Ir3Pt9Al4 (Amm2)

Ir3Pt9Al4 was derived from Pt3Al (P4/mbm) by replacing 25% of the Pt by Pd in an ordered pattern, then replacing Pd by Ir.

How was it computed?
Structure relaxed by r2SCAN in the program VASP. Relaxed separately: the machine-learned potential SevenNet-l3i5.

Computing times, on virtual CPUs of a shared Intel Xeon server
Method | k-points | One run
r2SCAN (VASP) | 6×6×4 | 4 min on 12 CPUs
TASK (VASP) | 6×6×4 | 2.1 min on 4 CPUs
rSCAN (VASP) | 6×6×4 | 4.3 min on 4 CPUs
SevenNet-l3i5 | n/a | under 1 s on 1 CPU
One run is the wall time to compute the 16-atom cell from scratch, at fixed geometry with those k-points, plus any analysis of its bands, orbitals and charges, which differs between methods.

The density of states is a broadened average over interpolated bands, and can be 20% or more from the value at the Fermi level itself.

Where are the atoms?
The crystal is orthorhombic, Amm2 (No. 38), with a = 7.848 Å, b = 7.688 Å, c = 7.732 Å. Its sites are Al 4c (0.269, 0, 0.500), 4c (0.270, 0, 0.000); Pt 8f (0.247, 0.252, 0.249), 2a (0, 0, 0.318), 4d (0, 0.315, 0.500), 2b (1/2, 0, 0.758), 2b (1/2, 0, 0.243); Ir 2a (0, 0, 0.683), 4e (1/2, 0.258, 0.000).

What does the calculation predict?
Property | Method and value
Formation energy (eV/atom) | r2SCAN gives −0.638, SevenNet-l3i5 gives −0.626
Volume per atom (Å³) | r2SCAN gives 14.58, SevenNet-l3i5 gives 14.88
Bulk modulus (GPa) | SevenNet-l3i5 gives 239
Density of states within 0.4 eV of E_F (states/eV per atom) | r2SCAN gives 0.60

It has no band gap in r2SCAN, and the states at the Fermi level are mainly Pt d and Ir d.

What is known of its stability?
At 0 K, SevenNet-l3i5 finds no imaginary vibration in a supercell of 64 atoms.